Relaxed structures: Ta3Cu2

The amount of W in Ta3Cu2 was varied, by putting it in place of one Ta atom (14-fold site) in cells of 25 and 10 atoms. In each cell the atoms and the lattice relaxed.

Ta3Cu2 (I4/mmm), relaxed in HSE06:
{"group": "I4/mmm", "cell": {"a": 3.271, "c": 14.692}, "sites": [["Cu", "4e", 0, 0, 0.2077], ["Ta", "2a", 0, 0, 0], ["Ta", "4e", 0, 0, 0.3914]]}

W substituting for Ta (14-fold site) in Ta3Cu2 (I4/mmm), 6.67% W, relaxed in r2SCAN:
{"group": "I4/m", "cell": {"a": 7.283, "c": 14.576}, "sites": [["Cu", "4e", 0, 0, 0.2086], ["Cu", "16i", 0.0996, 0.3009, 0.2924], ["Ta", "4e", 0, 0, 0.3907], ["Ta", "8h", 0.0984, 0.2999, 0.5], ["Ta", "16i", 0.0988, 0.2964, 0.1086], ["W", "2a", 0, 0, 0]]}

W substituting for Ta (14-fold site) in Ta3Cu2 (I4/mmm), 6.67% W, relaxed in PBEsol:
{"group": "I4/m", "cell": {"a": 7.25, "c": 14.475}, "sites": [["Cu", "4e", 0, 0, 0.2085], ["Cu", "16i", 0.0995, 0.3008, 0.2923], ["Ta", "4e", 0, 0, 0.391], ["Ta", "8h", 0.0988, 0.2999, 0.5], ["Ta", "16i", 0.0989, 0.2967, 0.1083], ["W", "2a", 0, 0, 0]]}

W substituting for Ta (14-fold site) in Ta3Cu2 (I4/mmm), 6.67% W, relaxed in HSE06:
{"group": "I4/m", "cell": {"a": 7.304, "c": 14.63}, "sites": [["Cu", "4e", 0, 0, 0.2089], ["Cu", "16i", 0.0994, 0.3011, 0.2925], ["Ta", "4e", 0, 0, 0.3919], ["Ta", "8h", 0.098, 0.3, 0.5], ["Ta", "16i", 0.0988, 0.2957, 0.1077], ["W", "2a", 0, 0, 0]]}

W substituting for Ta (14-fold site) in Ta3Cu2 (I4/mmm), 16.7% W, relaxed in r2SCAN:
10
Lattice="3.2507 3.2507 0 3.2511 -3.2511 0 -1.6253 -1.6253 -7.2433" pbc="T T T"
Ta 0 0 -5.678
Ta 3.251 0 -5.684
Cu 1.626 -1.626 -4.231
Cu 1.625 1.625 -4.238
Cu 0 0 -3.005
Cu 3.251 0 -3.012
Ta 1.626 -1.626 -1.559
Ta 1.625 1.625 -1.565
W 0 0 0
Ta 3.251 0 0

W substituting for Ta (14-fold site) in Ta3Cu2 (I4/mmm), 16.7% W, relaxed in PBEsol:
10
Lattice="3.2368 3.2368 0 3.236 -3.236 0 -1.6184 -1.6184 -7.1947" pbc="T T T"
Ta 3.236 0 -5.651
Ta 0 0 -5.645
Cu 1.618 -1.618 -4.201
Cu 1.618 1.618 -4.209
Cu 0 0 -2.986
Cu 3.236 0 -2.994
Ta 1.618 -1.618 -1.544
Ta 1.618 1.618 -1.55
W 0 0 0
Ta 3.236 0 0

W substituting for Ta (14-fold site) in Ta3Cu2 (I4/mmm), 16.7% W, relaxed in HSE06:
10
Lattice="3.2607 3.2607 0 3.2608 -3.2608 0 -1.6304 -1.6304 -7.2617" pbc="T T T"
Ta 0 0 -5.708
Ta 3.261 0 -5.716
Cu 1.63 1.63 -4.251
Cu 1.63 -1.63 -4.243
Cu 0 0 -3.011
Cu 3.261 0 -3.018
Ta 1.63 1.63 -1.554
Ta 1.63 -1.63 -1.546
W 0 0 0
Ta 3.261 0 0
